Relaxed structures: BiSb5Se9

A uniaxial stress strained a sheet of BiSb5Se9 in its plane, at right angles to a shortest lattice vector. Positive strain is tensile. The atoms and the rest of the lattice relaxed, so that the only stress is the imposed one.

A sheet of BiSb5Se9, +0.8% uniaxial strain in its plane, at right angles to a shortest lattice vector, relaxed in PBEsol (VASP):
15
Lattice="0 6.9461 0 -6.077 -3.4731 0 0 0 19.9582" pbc="T T F"
Se -4.052 2.299 6.575
Se 0 2.298 6.565
Se -2.025 5.772 6.575
Sb -2.019 1.149 8.105
Sb -4.058 4.622 8.105
Sb 0 4.612 8.105
Se -4.054 -0.001 9.959
Se 0 0.002 9.956
Se -2.023 3.472 9.959
Bi 0 2.327 11.847
Sb -2.026 -1.146 11.852
Sb -4.051 2.327 11.852
Se -2.121 1.122 13.411
Se -3.956 4.595 13.411
Se 0 4.755 13.41

A sheet of BiSb5Se9, +1.6% uniaxial strain in its plane, at right angles to a shortest lattice vector, relaxed in PBEsol (VASP):
15
Lattice="0 6.93 0 -6.1253 -3.465 0 0 0 19.9582" pbc="T T F"
Se -4.084 2.276 6.585
Se 0 2.275 6.575
Se -2.041 5.741 6.585
Sb -2.034 1.133 8.109
Sb -4.091 4.598 8.109
Sb 0 4.59 8.11
Se -4.088 -0.001 9.96
Se 0 0.003 9.954
Se -2.037 3.464 9.96
Sb -2.043 -1.132 11.847
Sb -4.082 2.333 11.847
Bi 0 2.333 11.843
Se -2.14 1.138 13.401
Se -3.985 4.603 13.401
Se 0 4.762 13.399

A sheet of BiSb5Se9, +2.4% uniaxial strain in its plane, at right angles to a shortest lattice vector, relaxed in PBEsol (VASP):
15
Lattice="0 6.9137 0 -6.1735 -3.4568 0 0 0 19.9582" pbc="T T F"
Se -4.117 2.254 6.595
Se 0 2.251 6.586
Se -2.057 5.711 6.595
Sb -2.049 1.118 8.113
Sb -4.124 4.575 8.113
Sb 0 4.568 8.115
Se -4.122 -0.002 9.962
Se 0 0.004 9.952
Se -2.051 3.455 9.962
Sb -2.06 -1.118 11.843
Sb -4.114 2.339 11.843
Bi 0 2.339 11.838
Se -2.16 1.153 13.391
Se -4.014 4.61 13.391
Se 0 4.768 13.388

A sheet of BiSb5Se9, +2.4% uniaxial strain in its plane, at right angles to a shortest lattice vector, other dimensions held, relaxed in PBEsol (VASP):
15
Lattice="0 6.9615 0 -6.1735 -3.4807 0 0 0 19.9582" pbc="T T F"
Se -4.117 2.282 6.607
Se 0 2.28 6.598
Se -2.057 5.763 6.607
Sb -2.05 1.134 8.119
Sb -4.124 4.615 8.119
Sb 0 4.608 8.121
Se -4.124 -0.003 9.961
Se 0 0.006 9.954
Se -2.05 3.478 9.961
Sb -2.059 -1.134 11.837
Sb -4.114 2.347 11.837
Bi 0 2.347 11.831
Se -2.16 1.147 13.379
Se -4.013 4.628 13.379
Se 0 4.79 13.377
